Relaxed structures: GeClBr

In GeClBr, one Ge atom in 8 was replaced by Sb or Au. All runs used one cell of 24 atoms, in which the atoms and the lattice relaxed.

GeClBr (Pmn21), relaxed in r2SCAN+rVV10 (VASP):
{"group": "Pmn2_1", "cell": {"a": 3.915, "b": 6.946, "c": 6.413}, "sites": [["Br", "2a", 0, 0.118, 0.7524], ["Cl", "2a", 0, 0.4366, 0.2326], ["Ge", "2a", 0, 0.7175, 0.0352]]}

GeClBr (Pmn21), relaxed in rev-vdW-DF2 (VASP):
{"group": "Pmn2_1", "cell": {"a": 3.988, "b": 6.785, "c": 6.3}, "sites": [["Br", "2a", 0, 0.1087, 0.7523], ["Cl", "2a", 0, 0.4251, 0.2437], ["Ge", "2a", 0, 0.722, 0.0243]]}

Sb substituting for Ge in GeClBr (Pmn21), 1 in 8, spin-polarized, relaxed in r2SCAN+rVV10 (VASP):
24
Lattice="-0.0409 6.9306 6.5875 -0.0424 -7.1969 6.8181 7.5347 -7.0638 0.1621" pbc="T T T"
Ge 4.981 -6.617 1.971
Sb 0.929 0.027 2.06
Cl 2.758 -2.315 2.926
Cl 4.745 -5.582 4.011
Cl 0.916 1.032 4.2
Ge 6.62 -3.089 4.654
Ge 2.797 -3.55 4.862
Ge 6.562 -10.614 5.001
Br 4.763 -2.021 5.998
Br 4.581 -9.085 6.112
Br 0.904 -2.126 6.053
Br 2.883 1.528 7.384
Br 6.444 -5.535 7.521
Br 2.692 -5.034 7.77
Br 6.63 -12.097 7.91
Ge 0.889 0.182 8.479
Ge 4.373 -6.75 8.67
Cl 2.866 -1.781 9.556
Cl 6.434 -8.845 9.694
Cl 6.583 -2.448 9.653
Cl 0.877 1.421 10.482
Cl 4.584 -5.715 10.713
Ge 2.7 -3.222 11.332
Br 0.864 -1.781 12.6

Sb substituting for Ge in GeClBr (Pmn21), 1 in 8, spin-polarized, relaxed in rev-vdW-DF2 (VASP) (doubtful):
24
Lattice="-0.0421 6.3817 6.7757 -0.0434 -6.6018 6.9865 7.7828 -6.4918 0.1537" pbc="T T T"
Sb 0.961 -0.031 1.926
Cl 2.782 -1.788 3.048
Cl 6.909 -8.279 3.179
Cl 4.933 -4.967 4.039
Cl 0.948 1.438 3.974
Ge 6.736 -3.07 5.005
Ge 2.894 -3.253 5.109
Ge 6.772 -9.745 5.238
Br 0.934 -1.796 6.228
Br 4.826 -1.643 6.165
Br 4.827 -8.134 6.27
Br 2.928 -4.835 7.565
Br 6.707 -11.327 7.694
Br 2.87 1.442 7.661
Br 6.764 -5.05 7.791
Ge 0.918 0.025 8.82
Ge 4.952 0.089 8.767
Ge 4.668 -6.402 8.87
Cl 2.931 -1.849 9.888
Cl 6.675 -8.34 10.016
Cl 4.704 -5.077 10.919
Cl 0.905 1.369 10.872
Ge 2.888 -3.18 11.863
Br 0.892 -1.691 13.054

Au substituting for Ge in GeClBr (Pmn21), 1 in 8, spin-polarized, relaxed in r2SCAN+rVV10 (VASP):
24
Lattice="-0.0337 6.5865 6.954 0.2934 -6.4195 6.7953 7.8204 -6.7125 0.1733" pbc="T T T"
Au 1.057 -0.029 1.826
Cl 6.967 -7.851 2.751
Cl 3.097 -1.985 3.167
Cl 5.025 -5.135 3.878
Cl 0.913 1.976 4.127
Ge 6.855 -3.29 5.139
Ge 3.029 -3.068 5.175
Ge 6.902 -9.622 5.338
Br 1.102 -1.546 6.102
Br 0.86 4.898 6.117
Br 5.257 -8.069 6.326
Br 4.798 -1.69 6.431
Br 7.052 -11.272 7.319
Br 3.25 -5.184 7.748
Br 2.938 1.771 7.682
Br 7.015 -4.854 7.981
Ge 5.007 0.23 8.865
Ge 1.123 0.41 8.869
Ge 5.128 -6.404 9.078
Cl 3.196 -1.681 9.862
Cl 7.063 -8.424 10.019
Cl 1.117 1.56 10.848
Cl 4.891 -5.102 10.966
Ge 2.976 -3.022 11.803

Au substituting for Ge in GeClBr (Pmn21), 1 in 8, spin-polarized, relaxed in rev-vdW-DF2 (VASP):
24
Lattice="-0.0206 6.3605 6.894 0.1108 -6.2112 6.7477 7.9063 -6.3674 0.0784" pbc="T T T"
Au 0.983 0.033 1.79
Cl 7.105 -7.634 2.786
Cl 2.934 -1.692 2.996
Cl 4.983 -4.79 3.876
Cl 0.994 1.789 4.133
Ge 3.012 -3.022 4.979
Ge 6.942 -3.083 5.094
Ge 6.919 -9.247 5.156
Br 1.034 -1.526 6.083
Br 0.926 4.793 6.122
Br 5.141 -7.722 6.172
Br 4.851 -1.58 6.28
Br 7.019 -10.89 7.301
Br 2.977 -4.82 7.593
Br 2.961 1.72 7.616
Br 6.978 -4.58 7.777
Ge 4.964 0.223 8.734
Ge 5.026 -6.149 8.835
Ge 1.033 0.274 8.8
Cl 3.049 -1.551 9.704
Cl 6.948 -7.913 9.806
Cl 4.888 -4.765 10.812
Cl 1.032 1.6 10.803
Ge 2.92 -2.966 11.74
